Relaxed structures: ZrFe2

In ZrFe2, every Fe atom was replaced by V, Mn or Co. Each began in the structure of ZrFe2, and the atoms and the lattice relaxed within its symmetry.

ZrCo2 (Fd-3m), relaxed in PBE (VASP):
{"group": "Fd-3m", "origin": 2, "cell": {"a": 6.889}, "sites": [["Co", "16c", 0, 0, 0], ["Zr", "8b", 0.125, 0.125, 0.625]]}

ZrV2 (Fd-3m), held on the lattice of ZrFe2, relaxed in PBEsol (our DFT code):
{"group": "Fd-3m", "origin": 2, "cell": {"a": 6.921}, "sites": [["V", "16c", 0, 0, 0], ["Zr", "8b", 0.125, 0.125, 0.625]]}

ZrV2 (Fd-3m), held on the lattice of ZrFe2, relaxed in PBE (VASP):
{"group": "Fd-3m", "origin": 2, "cell": {"a": 7.026}, "sites": [["V", "16c", 0, 0, 0], ["Zr", "8b", 0.125, 0.125, 0.625]]}
